Computed properties of VSn2S2Se4 (Cm)

The starting structure is that of SnSe2 (P-3m1), with 1/3 of the Se replaced by S and 1/3 of the Sn replaced by V in one ordered arrangement.

Method
We optimised the atoms and lattice with plane-wave PBE+D3(BJ) in VASP, keeping the symmetry.

Computing times, on virtual CPUs of a shared server
Method | k-points | One run
PBE+D3(BJ) (VASP) | 8×5×8 | 4.1 min on 12 CPUs
One run is the wall time to compute the 9-atom cell from scratch, at fixed geometry with those k-points, plus any analysis of its bands, orbitals and charges, which differs between methods.

The density of states is a broadened average over interpolated bands, and can be 20% or more from the value at the Fermi level itself. The formation energy's elemental references include the S8 molecule. The spins were started parallel, and another order may lie lower.

Structure
The crystal is monoclinic (Cm). Its primitive cell in fractional coordinates:
a, b, c = 3.641, 5.671, 9.957 Å; α, β, γ = 90.45°, 100.54°, 90°
S 0.1009 0.2512 0.2017
S 0.549 0.7608 0.098
V 0.0045 0.9865 0.009
Se 0.4526 0.2542 0.9052
Se 0.9005 0.7268 0.801
Se 0.7774 0.2872 0.5549
Se 0.2184 0.7217 0.4368
Sn 0.3347 0.9985 0.6695
Sn 0.6619 0.0131 0.3239

Properties
Method | Formation energy (eV/atom) | Spin moment per atom (μB) | Volume per atom (Å³) | Density of states at E_F (states/eV per atom)
PBE+D3(BJ) | −0.461 | 0.13 | 22.46 | 0.50

It has no band gap in PBE+D3(BJ), and the states at the Fermi level are mainly V d and Se p.